Relaxed structures: PtPd3Ge2Si2

Hydrostatic pressure was applied to PtPd3Ge2Si2. The atoms and the lattice relaxed at each pressure.

PtPd3Ge2Si2 (Pm), at 2 GPa, relaxed in r2SCAN (VASP):
{"group": "Pm", "cell": {"a": 5.651, "b": 3.551, "c": 6.13, "beta": 90.2}, "sites": [["Ge", "1b", 0.3196, 0.5, 0.079], ["Ge", "1b", 0.8206, 0.5, 0.4203], ["Pd", "1a", 0.4995, 0, 0.3169], ["Pd", "1b", 0.497, 0.5, 0.6963], ["Pd", "1b", 0.9973, 0.5, 0.8019], ["Pt", "1a", 0.9995, 0, 0.1861], ["Si", "1a", 0.1826, 0, 0.5772], ["Si", "1a", 0.684, 0, 0.9224]]}

PtPd3Ge2Si2 (Pm), at 2 GPa, relaxed in PBEsol (VASP):
{"group": "Pm", "cell": {"a": 5.615, "b": 3.542, "c": 6.079, "beta": 90.19}, "sites": [["Ge", "1b", 0.3213, 0.5, 0.0802], ["Ge", "1b", 0.8209, 0.5, 0.4195], ["Pd", "1a", 0.5019, 0, 0.3179], ["Pd", "1b", 0.4938, 0.5, 0.6936], ["Pd", "1b", 0.9944, 0.5, 0.8047], ["Pt", "1a", 0.0017, 0, 0.1848], ["Si", "1a", 0.1826, 0, 0.5798], ["Si", "1a", 0.6834, 0, 0.9195]]}

PtPd3Ge2Si2 (Pm), at 4 GPa, relaxed in r2SCAN (VASP):
{"group": "Pm", "cell": {"a": 5.63, "b": 3.534, "c": 6.11, "beta": 90.2}, "sites": [["Ge", "1b", 0.3206, 0.5, 0.0787], ["Ge", "1b", 0.8212, 0.5, 0.4207], ["Pd", "1a", 0.5003, 0, 0.3171], ["Pd", "1b", 0.4961, 0.5, 0.6954], ["Pd", "1b", 0.9964, 0.5, 0.8026], ["Pt", "1a", 0.0003, 0, 0.1858], ["Si", "1a", 0.182, 0, 0.5771], ["Si", "1a", 0.6831, 0, 0.9226]]}

PtPd3Ge2Si2 (Pm), at 4 GPa, relaxed in PBEsol (VASP):
{"group": "Pm", "cell": {"a": 5.596, "b": 3.526, "c": 6.059, "beta": 90.2}, "sites": [["Ge", "1b", 0.3223, 0.5, 0.0799], ["Ge", "1b", 0.8215, 0.5, 0.4199], ["Pd", "1a", 0.5026, 0, 0.3181], ["Pd", "1b", 0.493, 0.5, 0.6929], ["Pd", "1b", 0.9937, 0.5, 0.8053], ["Pt", "1a", 0.0024, 0, 0.1845], ["Si", "1a", 0.1819, 0, 0.5796], ["Si", "1a", 0.6825, 0, 0.9198]]}

PtPd3Ge2Si2 (Pm), at 6 GPa, relaxed in r2SCAN (VASP):
{"group": "Pm", "cell": {"a": 5.611, "b": 3.518, "c": 6.091, "beta": 90.2}, "sites": [["Ge", "1b", 0.3216, 0.5, 0.0783], ["Ge", "1b", 0.8218, 0.5, 0.4211], ["Pd", "1a", 0.5011, 0, 0.3174], ["Pd", "1b", 0.4952, 0.5, 0.6947], ["Pd", "1b", 0.9956, 0.5, 0.8033], ["Pt", "1a", 0.0011, 0, 0.1855], ["Si", "1a", 0.1814, 0, 0.5769], ["Si", "1a", 0.6822, 0, 0.9228]]}

PtPd3Ge2Si2 (Pm), at 6 GPa, relaxed in PBEsol (VASP):
{"group": "Pm", "cell": {"a": 5.579, "b": 3.51, "c": 6.041, "beta": 90.2}, "sites": [["Ge", "1b", 0.3233, 0.5, 0.0795], ["Ge", "1b", 0.8221, 0.5, 0.4203], ["Pd", "1a", 0.5032, 0, 0.3184], ["Pd", "1b", 0.4923, 0.5, 0.6923], ["Pd", "1b", 0.9931, 0.5, 0.8058], ["Pt", "1a", 0.003, 0, 0.1842], ["Si", "1a", 0.1813, 0, 0.5794], ["Si", "1a", 0.6816, 0, 0.92]]}
